Orthorhombic W2Mo2RuRhCo10 from first principles

W2Mo2RuRhCo10 was modelled from WMoRhCo5 (Amm2; itself made from WCo3 by substitution) by replacing 50% of the Rh by Ru in an ordered pattern.

The geometry is from PBEsol (VASP, 450 eV cutoff) under symmetry constraints. Single-point runs followed with r2SCAN (VASP). Values from the machine-learned potential PET-OMat-S follow a separate relaxation.

Computing times, on virtual CPUs of a shared Intel Xeon server
Method | k-points | One run
PBEsol (VASP) | 7×7×7 | not given
r2SCAN (VASP) | 7×7×7 | not given
PET-OMat-S | n/a | under 1 s on 1 CPU
PBEsol+DMFT (w2dynamics) | 8×8×8 | 35 min on 16 CPUs
One run is the wall time to compute the 16-atom cell from scratch, at fixed geometry with those k-points, plus any analysis of its bands, orbitals and charges, which differs between methods. DMFT's k-points and times are for primitive cells, which can have fewer atoms, and one run covers its bands and all the iterations of its loop.

The density of states is a broadened average over interpolated bands, and can be 20% or more from the value at the Fermi level itself. The spins were started parallel, and another order may lie lower.

The crystal is orthorhombic (Imm2). Its primitive cell in fractional coordinates:
a, b, c = 5.135, 6.548, 6.548 Å; α, β, γ = 94.97°, 113.08°, 66.92°
Co 0.4997 0.8295 0.3297
Co 0.9995 0.3297 0.8295
Co 0.7428 0.4184 0.4184
Co 0.242 0.9179 0.9179
Co 0.0005 0.8295 0.3297
Co 0.5003 0.3297 0.8295
Co 0.7503 0.0874 0.588
Co 0.2497 0.588 0.0874
Co 0.2572 0.4184 0.4184
Co 0.758 0.9179 0.9179
Mo 0 0.6678 0.6678
Mo 0.5 0.1677 0.1677
Ru 0 0.1596 0.1596
Rh 0.5 0.6601 0.6601
W 0.7513 0.5879 0.0906
W 0.2487 0.0906 0.5879

At 0 K, PET-OMat-S finds no imaginary vibration in a supercell of 32 atoms.

Property | PBEsol | PET-OMat-S | r2SCAN
Formation energy (eV/atom) | −0.108 | −0.077 | n/a
Spin moment per atom (μB) | 0.14 | n/a | 0.34
Volume per atom (Å³) | 11.61 | 12.03 | n/a
Bulk modulus (GPa) | n/a | 245 | n/a
Density of states within 0.4 eV of E_F (states/eV per atom) | 0.88 | n/a | 0.62

It has no band gap in PBEsol, and the states at the Fermi level are mainly Co d. Dynamical mean-field theory (PBEsol+DMFT in w2dynamics; U = 7.3 eV and J = 0.88 eV on Co d; U = 3.2 eV and J = 0.53 eV on Mo d; U = 4.5 eV and J = 0.67 eV on Rh d; U = 4.7 eV and J = 0.62 eV on Ru d) describes the paramagnet at 600 K. Such results depend on U and J. The paramagnet is a Fermi liquid. It has a mass enhancement of 1.5 and no large unscreened d moment.